Crystal record: InAlTe3 (P21/c)

The starting structure is a calculated one from the Alexandria database (agm005782904).

How was it computed?
Structure relaxed by r2SCAN in our DFT code. Also run on that structure: the hybrid HSE06 (VASP). Relaxed separately: PBEsol (our DFT code) and the machine-learned potential PET-OMAD-S.

Computing times, on virtual CPUs of a shared AMD EPYC server
Method | k-points | One run
r2SCAN (our DFT code) | 3×3×2 | 56 s on 2 CPUs
r2SCAN (GPAW) | 3×3×2 | not given
PBEsol (our DFT code) | 3×3×2 | 38 s on 2 CPUs
mBEEF (VASP) | 3×3×2 | not given
r2SCAN+D4 (our DFT code) | 3×3×2 | 30 s on 2 CPUs
HSE03 (VASP) | 2×2×1 | not given
HSE06 (VASP) | 2×2×1 | not given
PET-OMAD-S | n/a | under 1 s on 1 CPU
One run is the wall time to compute the 20-atom cell from scratch, at fixed geometry with those k-points, plus any analysis of its bands, orbitals and charges, which differs between methods.

Spin-orbit coupling is left out of the properties listed below, though the crystal holds Te.

Where are the atoms?
data_InAlTe3
_symmetry_space_group_name_H-M 'P21/c'
_symmetry_Int_Tables_number 14
_cell_length_a 7.516
_cell_length_b 8.244
_cell_length_c 13.476
_cell_angle_alpha 90
_cell_angle_beta 123.03
_cell_angle_gamma 90
loop_
_atom_site_label
_atom_site_fract_x
_atom_site_fract_y
_atom_site_fract_z
Al1 0.2864 0.0331 0.36
In1 0.9311 0.2566 0.0066
Te1 0.0913 0.5494 0.1739
Te2 0.2669 0.0453 0.1607
Te3 0.558 0.2554 0.0191

Al has 4 Te at 2.61 to 2.68 Å; In has 5 Te at 2.83 to 3.14 Å.

What does the calculation predict?
Property | r2SCAN | HSE06 | PBEsol | PET-OMAD-S
Band gap (eV) | 1.06 | 1.45 | 0.64 | n/a
Formation energy (eV/atom) | −0.472 | n/a | −0.299 | −0.302
Volume per atom (Å³) | 35.01 | n/a | 33.27 | 33.10
Bulk modulus (GPa) | n/a | n/a | 23 | 22
Harmonic-mean electron mass (m_e) | 0.552 | n/a | 0.620 | n/a
Harmonic-mean hole mass (m_e) | 0.69 | n/a | 0.59 | n/a
Shear modulus (GPa) | n/a | n/a | 10 | 9

In r2SCAN the gap is nearly direct; the valence edge is mainly Te p; the conduction edge is mainly Te p and In s.

What is known of its stability?
At 0 K, PBEsol finds no imaginary vibration at the zone centre.